Relaxed structures: RbCO2

One point defect at a time was put into RbCO2: C vacancy; O vacancy (site 1 of 2); He interstitial. The perfect cell has 32 atoms. Its lattice was held, and the atoms relaxed.

A neutral C vacancy in RbCO2 (Pbam), 32-atom cell, relaxed in HSE06:
31
Lattice="0 0 7.3349 6.3344 0 3.6674 0 11.3792 0" pbc="T T T"
O 2.949 1.707 1.834
O 0.28 5.048 1.834
O 1.711 5.174 1.834
O 0.174 7.315 1.834
C 2.715 10.679 1.834
O 1.473 10.819 1.834
Rb 3.669 4.003 3.616
Rb 0.619 1.692 3.698
Rb 2.505 7.332 3.655
Rb 5.711 9.574 3.672
O 4.869 0.568 5.501
C 3.626 0.693 5.501
O 2.995 1.774 5.501
C 0.389 4.97 5.501
O 1.629 5.087 5.501
O 4.671 6.026 5.501
C 5.916 6.215 5.501
O 0.181 7.382 5.501
O 3.383 9.66 5.501
C 2.76 10.743 5.501
O 1.518 10.885 5.501
Rb 0.619 1.692 7.305
Rb 2.505 7.332 7.347
Rb 5.711 9.574 7.33
Rb 3.669 4.003 7.387
O 4.822 0.493 9.169
C 3.58 0.625 9.169
O 6.082 3.892 9.169
O 4.634 6.188 9.169
C 5.877 6.305 9.169
O 3.341 9.597 9.169

A neutral C vacancy in RbCO2 (Pbam), 32-atom cell, relaxed in PBEsol:
31
Lattice="0 0 7.1841 6.2789 0 3.5921 0 11.2798 0" pbc="T T T"
O 2.926 1.718 1.796
O 0.265 4.99 1.796
O 1.711 5.108 1.796
O 0.186 7.278 1.796
C 2.69 10.579 1.796
O 1.437 10.724 1.796
Rb 3.645 3.968 3.541
Rb 0.621 1.679 3.619
Rb 2.482 7.26 3.583
Rb 5.66 9.501 3.596
O 4.851 0.56 5.388
C 3.597 0.687 5.388
O 2.964 1.78 5.388
C 0.387 4.92 5.388
O 1.638 5.038 5.388
O 4.598 5.991 5.388
C 5.853 6.179 5.388
O 0.182 7.342 5.388
O 3.354 9.545 5.388
C 2.729 10.638 5.388
O 1.475 10.784 5.388
Rb 0.621 1.679 7.157
Rb 3.645 3.968 7.235
Rb 2.482 7.26 7.193
Rb 5.66 9.501 7.18
O 4.812 0.488 8.98
C 3.559 0.624 8.98
O 6.019 3.832 8.98
O 4.564 6.138 8.98
C 5.818 6.255 8.98
O 3.317 9.486 8.98

A neutral C vacancy in RbCO2 (Pbam), 32-atom cell, relaxed in r2SCAN:
31
Lattice="0 0 7.2006 6.3086 0 3.6003 0 11.2989 0" pbc="T T T"
O 2.965 1.715 1.8
O 0.188 4.965 1.8
O 1.648 5.017 1.8
O 0.203 7.251 1.8
C 2.72 10.6 1.8
O 1.472 10.746 1.8
Rb 0.633 1.724 3.611
Rb 3.67 3.969 3.559
Rb 2.5 7.275 3.59
Rb 5.704 9.524 3.607
O 4.863 0.563 5.4
C 3.614 0.688 5.4
O 2.982 1.777 5.4
C 0.382 4.932 5.4
O 1.629 5.04 5.4
O 4.603 6.051 5.4
C 5.86 6.181 5.4
O 0.185 7.352 5.4
O 3.367 9.567 5.4
C 2.743 10.657 5.4
O 1.495 10.803 5.4
Rb 0.633 1.724 7.19
Rb 3.67 3.969 7.242
Rb 2.5 7.275 7.211
Rb 5.704 9.524 7.194
O 4.842 0.489 9.001
C 3.594 0.625 9.001
O 6.039 3.852 9.001
O 4.597 6.161 9.001
C 5.848 6.272 9.001
O 3.342 9.509 9.001

A neutral O vacancy (site 1 of 2) in RbCO2 (Pbam), 32-atom cell, relaxed in HSE06:
31
Lattice="0 0 7.3349 6.3344 0 3.6674 0 11.3792 0" pbc="T T T"
O 2.968 1.705 1.834
C 0.423 5.111 1.834
O 1.68 5.171 1.834
C 2.714 10.676 1.834
O 1.473 10.813 1.834
Rb 0.601 1.726 3.657
Rb 3.792 3.968 3.664
Rb 2.529 7.385 3.663
Rb 5.698 9.597 3.677
O 4.833 0.496 5.501
C 3.592 0.642 5.501
O 2.974 1.73 5.501
O 6.092 4.043 5.501
C 0.45 5.017 5.501
O 1.692 5.16 5.501
O 4.778 6.419 5.501
C 6.012 6.545 5.501
O 0.201 7.424 5.501
O 3.338 9.613 5.501
C 2.717 10.701 5.501
O 1.477 10.843 5.501
Rb 0.601 1.726 7.345
Rb 3.792 3.968 7.339
Rb 2.529 7.385 7.339
Rb 5.698 9.597 7.325
O 4.828 0.472 9.169
C 3.588 0.618 9.169
O 6.163 3.932 9.169
O 4.672 6.199 9.169
C 5.912 6.338 9.169
O 3.336 9.589 9.169

A neutral O vacancy (site 1 of 2) in RbCO2 (Pbam), 32-atom cell, relaxed in PBEsol:
31
Lattice="0 0 7.1841 6.2789 0 3.5921 0 11.2798 0" pbc="T T T"
O 2.939 1.719 1.796
C 0.426 5.065 1.796
O 1.694 5.122 1.796
C 2.69 10.579 1.796
O 1.437 10.716 1.796
Rb 0.6 1.702 3.582
Rb 3.76 3.938 3.588
Rb 2.499 7.318 3.587
Rb 5.645 9.511 3.606
O 4.814 0.495 5.388
C 3.563 0.642 5.388
O 2.94 1.74 5.388
O 6.03 3.991 5.388
C 0.448 4.965 5.388
O 1.701 5.107 5.388
O 4.718 6.379 5.388
C 5.962 6.505 5.388
O 0.206 7.382 5.388
O 3.312 9.504 5.388
C 2.686 10.602 5.388
O 1.435 10.745 5.388
Rb 0.6 1.702 7.194
Rb 3.76 3.938 7.188
Rb 2.499 7.318 7.189
Rb 5.645 9.511 7.171
O 4.815 0.475 8.98
C 3.564 0.621 8.98
O 6.101 3.87 8.98
O 4.604 6.15 8.98
C 5.855 6.287 8.98
O 3.317 9.482 8.98

A neutral O vacancy (site 1 of 2) in RbCO2 (Pbam), 32-atom cell, relaxed in r2SCAN:
31
Lattice="0 0 7.2006 6.3086 0 3.6003 0 11.2989 0" pbc="T T T"
O 2.952 1.715 1.8
C 0.425 5.067 1.8
O 1.69 5.111 1.8
C 2.708 10.596 1.8
O 1.46 10.727 1.8
Rb 0.592 1.714 3.588
Rb 3.769 3.94 3.597
Rb 2.527 7.329 3.595
Rb 5.68 9.525 3.615
O 4.82 0.503 5.4
C 3.572 0.644 5.4
O 2.947 1.735 5.4
O 6.054 4 5.4
C 0.443 4.972 5.4
O 1.693 5.103 5.4
O 4.756 6.399 5.4
C 5.997 6.521 5.4
O 0.217 7.388 5.4
O 3.327 9.526 5.4
C 2.699 10.617 5.4
O 1.452 10.754 5.4
Rb 0.592 1.714 7.213
Rb 3.769 3.94 7.203
Rb 2.527 7.329 7.205
Rb 5.68 9.525 7.186
O 4.826 0.484 9.001
C 3.578 0.624 9.001
O 6.119 3.887 9.001
O 4.641 6.177 9.001
C 5.889 6.302 9.001
O 3.338 9.506 9.001

A neutral He interstitial in RbCO2 (Pbam), 32-atom cell, relaxed in HSE06:
33
Lattice="0 0 7.3349 6.3344 0 3.6674 0 11.3792 0" pbc="T T T"
O 2.996 1.779 1.83
C 0.443 5.014 1.824
O 1.685 5.141 1.835
O 0.214 7.424 1.82
C 2.724 10.759 1.922
O 1.49 10.92 1.981
Rb 0.626 1.763 3.667
Rb 3.785 3.982 3.667
Rb 2.512 7.422 3.667
Rb 5.556 9.613 3.667
O 3.332 9.664 5.44
C 2.724 10.759 5.413
O 1.49 10.92 5.354
O 4.848 0.536 5.485
C 3.608 0.688 5.474
O 2.996 1.779 5.505
O 6.145 3.935 5.485
C 0.443 5.014 5.511
O 1.685 5.141 5.5
O 4.677 6.21 5.481
C 5.919 6.343 5.486
O 0.214 7.424 5.515
Rb 0.617 1.689 7.335
Rb 3.816 3.896 7.335
Rb 2.656 7.215 7.335
He 1.723 9.515 7.335
Rb 5.705 9.687 7.335
O 4.848 0.536 9.185
C 3.608 0.688 9.196
O 6.145 3.935 9.185
O 4.677 6.21 9.189
C 5.919 6.343 9.184
O 3.332 9.664 9.23

A neutral He interstitial in RbCO2 (Pbam), 32-atom cell, relaxed in PBEsol:
33
Lattice="0 0 7.1841 6.2789 0 3.5921 0 11.2798 0" pbc="T T T"
O 2.961 1.787 1.791
C 0.446 4.964 1.785
O 1.699 5.09 1.798
O 0.224 7.386 1.777
C 2.694 10.656 1.88
O 1.448 10.818 1.939
Rb 0.616 1.741 3.592
Rb 3.759 3.944 3.592
Rb 2.494 7.347 3.592
Rb 5.508 9.545 3.592
O 1.448 10.818 5.245
O 3.306 9.551 5.334
C 2.694 10.656 5.304
O 4.829 0.535 5.373
C 3.578 0.686 5.363
O 2.961 1.787 5.393
O 6.085 3.877 5.369
C 0.446 4.964 5.399
O 1.699 5.09 5.386
O 4.614 6.164 5.366
C 5.867 6.297 5.37
O 0.224 7.386 5.407
Rb 0.617 1.672 7.184
Rb 3.788 3.881 7.184
Rb 2.626 7.157 7.184
He 1.7 9.427 7.184
Rb 5.645 9.599 7.184
O 4.829 0.535 8.995
C 3.578 0.686 9.006
O 6.085 3.877 8.999
O 4.614 6.164 9.003
C 5.867 6.297 8.999
O 3.306 9.551 9.034

A neutral He interstitial in RbCO2 (Pbam), 32-atom cell, relaxed in r2SCAN:
33
Lattice="0 0 7.2006 6.3086 0 3.6003 0 11.2989 0" pbc="T T T"
O 2.964 1.782 1.8
C 0.448 4.972 1.785
O 1.698 5.085 1.801
O 0.243 7.393 1.771
C 2.703 10.672 1.877
O 1.461 10.828 1.938
Rb 0.61 1.752 3.6
Rb 3.767 3.951 3.6
Rb 2.518 7.365 3.6
Rb 5.535 9.56 3.6
C 2.703 10.672 5.324
O 1.461 10.828 5.262
O 4.831 0.544 5.39
C 3.584 0.688 5.377
O 2.964 1.782 5.401
O 6.11 3.894 5.378
C 0.448 4.972 5.416
O 1.698 5.085 5.4
O 4.66 6.192 5.369
C 5.911 6.313 5.374
O 0.243 7.393 5.429
O 3.316 9.574 5.361
Rb 0.611 1.675 7.201
Rb 3.803 3.883 7.201
Rb 2.665 7.171 7.201
He 1.694 9.421 7.201
Rb 5.678 9.605 7.201
O 4.831 0.544 9.011
C 3.584 0.688 9.024
O 6.11 3.894 9.023
O 4.66 6.192 9.032
C 5.911 6.313 9.027
O 3.316 9.574 9.04
